Relaxed structures: TaPtSe4

In TaPtSe4, every Pt atom was replaced by Zr or Sn. Each began in the structure of TaPtSe4, and the atoms and the lattice relaxed within its symmetry.

TaZrSe4 (P2/m), relaxed in r2SCAN+D3(BJ) (VASP):
{"group": "P2/m", "cell": {"a": 6.209, "b": 3.615, "c": 6.295, "beta": 90.17}, "sites": [["Se", "2m", 0.2613, 0, 0.3234], ["Se", "2n", 0.257, 0.5, 0.8426], ["Ta", "1a", 0, 0, 0], ["Zr", "1f", 0, 0.5, 0.5]]}

TaSnSe4 (P2/m), relaxed in r2SCAN+D3(BJ) (VASP):
{"group": "P2/m", "cell": {"a": 6.087, "b": 3.657, "c": 6.747, "beta": 91.13}, "sites": [["Se", "2m", 0.254, 0, 0.3113], ["Se", "2n", 0.2512, 0.5, 0.8476], ["Sn", "1f", 0, 0.5, 0.5], ["Ta", "1a", 0, 0, 0]]}

TaSnSe4 (P2/m), held on the lattice of TaPtSe4, relaxed in r2SCAN+D3(BJ) (VASP):
{"group": "P2/m", "cell": {"a": 5.955, "b": 3.643, "c": 6.276, "beta": 90.23}, "sites": [["Se", "2m", 0.2677, 0, 0.686], ["Se", "2n", 0.2632, 0.5, 0.1567], ["Sn", "1f", 0, 0.5, 0.5], ["Ta", "1a", 0, 0, 0]]}

TaSnSe4 (P2/m), held on the lattice of TaPtSe4, relaxed in PBE+D3(BJ) (VASP):
{"group": "P2/m", "cell": {"a": 5.747, "b": 3.628, "c": 6.253, "beta": 90.5}, "sites": [["Se", "2m", 0.2808, 0, 0.6883], ["Se", "2n", 0.2762, 0.5, 0.1561], ["Sn", "1f", 0, 0.5, 0.5], ["Ta", "1a", 0, 0, 0]]}
